SrCaCdAsSb (Cmc21)

This crystal was built from SrCaMgAsSb (Cmc21) by replacing Mg by Cd.

We optimised the atoms and lattice with plane-wave HSE06 in our DFT code, keeping the symmetry. For comparison we relaxed it with r2SCAN (our DFT code), the machine-learned potential PET-OMat-S and MS1 (VASP).

Computing times, on virtual CPUs of a shared AMD EPYC server
Method | k-points | One run
HSE06 (our DFT code) | 4×2×4 | 82 s on 2 CPUs
r2SCAN (our DFT code) | 6×4×6 | 2.5 min on 1 CPU
MS1 (VASP) | 6×4×6 | not given
DD-r2SCANH (VASP) | 3×2×3 | not given
PET-OMat-S | n/a | under 1 s on 1 CPU
One run is the wall time to compute the 10-atom cell from scratch, at fixed geometry with those k-points, plus any analysis of its bands, orbitals and charges, which differs between methods. One run of DD-r2SCANH (VASP) leaves out the run for its permittivity. Semilocal runs correct the energies, forces and stresses of HSE06 (our DFT code) for a coarse k-mesh, and a single run's time leaves them out.

Spin-orbit coupling is left out of the properties listed below, though the crystal holds Sb. MS1 is a meta-GGA “made simple”, with one fitted parameter. MS1 typically makes a semiconductor's gap 0.6 eV too narrow. The HSE06 k-mesh is coarse, which can put its gap about 0.05 eV off.

The crystal is orthorhombic (Cmc21). Its primitive cell in extended XYZ format, in Å:
10
Lattice="4.5215 0 0 0 0 7.6291 2.2608 -8.6016 0" pbc="T T T"
Cd 2.261 -1.65 5.28
Cd 4.522 -6.952 1.465
Ca 2.261 -8.014 6.583
Ca 4.522 -0.588 2.768
As 2.261 -5.657 0.701
As 4.522 -2.945 4.516
Sr 2.261 -4.976 3.786
Sr 4.522 -3.625 7.601
Sb 2.261 -1.157 0.551
Sb 4.522 -7.445 4.365

Band gap (eV): HSE06 gives 1.19, r2SCAN gives 0.96, MS1 gives 0.78
Formation energy (eV/atom): HSE06 gives −1.026, r2SCAN gives −1.088, PET-OMat-S gives −0.889, MS1 gives −0.946
Volume per atom (Å³): HSE06 gives 29.67, r2SCAN gives 29.58, PET-OMat-S gives 29.96, MS1 gives 29.89
Bulk modulus (GPa): PET-OMat-S gives 36
Harmonic-mean electron mass (m_e): r2SCAN gives 0.150, MS1 gives 0.131
Harmonic-mean hole mass (m_e): r2SCAN gives 0.31, MS1 gives 0.30
Shear modulus (GPa): PET-OMat-S gives 22
Debye temperature from elasticity (K): PET-OMat-S gives 225

In HSE06 the gap is direct. LDA in the program Quantum ESPRESSO disagrees on the band gap, giving 0.40 eV.

At 0 K, HSE06 finds no imaginary vibration at the zone centre.